Computed properties of MgYLu2O (P4/mmm)

MgYLu2O was derived from MgYSc2O (P4/mmm) by replacing Sc by Lu.

How was it computed?
Structure relaxed by r2SCAN in our DFT code. Relaxed separately: PBEsol (our DFT code).

Computing times, on virtual CPUs of a shared AMD EPYC server
Method | k-points | One run
r2SCAN (our DFT code) | 8×8×7 | 33 s on 1 CPU
PBEsol (our DFT code) | 8×8×7 | 21 s on 1 CPU
SCAN (VASP) | 8×8×7 | not given
MS-PBEl (VASP) | 8×8×7 | not given
HSE06 (our DFT code) | 7×7×6 | 43 s on 4 CPUs
HSEsol (our DFT code) | 7×7×6 | 30 s on 4 CPUs
One run is the wall time to compute the 5-atom cell from scratch, at fixed geometry with those k-points, plus any analysis of its bands, orbitals and charges, which differs between methods.

The plasma energy is the unscreened one, from the bands' slopes on the Fermi surface, which was sampled on a fine grid of its own, and not on the k-mesh. It is not the plasmon's energy, which is shifted by transitions between bands. Among metals that have been measured, Drude fits to optical data mostly come within 10% of such values for simple and noble metals. They are up to about 40% lower for transition metals and their compounds, and lower still for strongly correlated ones. The mean over directions is a root mean square. The resistivity is only the part that phonons cause in a perfect, ordered crystal, by the Boltzmann equation with harmonic phonons and no thermal expansion. In tests, half of 74 compounds measured 1.1 to 2 times r2SCAN's value, or 1.2 to 2.1 times PBEsol's, in part from their defects. A quarter measured more, carbides often several times as much, and a few about a third less than was computed. Oxides are less sure: in IrO₂, both functionals give only about a quarter of a clean crystal's value. The mean over directions is the inverse of the mean conductivity, and is near a polycrystal's value.

Where are the atoms?
The crystal is tetragonal (P4/mmm). Its primitive cell in POSCAR format:
MgYLu2O
1.0
4.6932 0 0
0 4.6932 0
0 0 4.8292
O Mg Lu Y
1 1 2 1
Direct
0 0 0.5
0.5 0.5 0
0 0.5 0.5
0.5 0 0.5
0 0 0

What is known of its stability?
At 0 K, r2SCAN finds no imaginary vibration in a supercell of 135 atoms.

What does the calculation predict?
Method | Formation energy (eV/atom) | Volume per atom (Å³) | Resistivity from phonons at 300 K (mean over directions), in μΩ cm | Drude plasma energy (mean over directions), in eV
r2SCAN | −1.263 | 21.27 | 35.6 | 3.34
PBEsol | −1.201 | 20.68 | 30.1 | 3.16

It has no band gap in r2SCAN, and the states at the Fermi level are mainly Lu d and Y d. It has none in HSE06 or HSEsol either.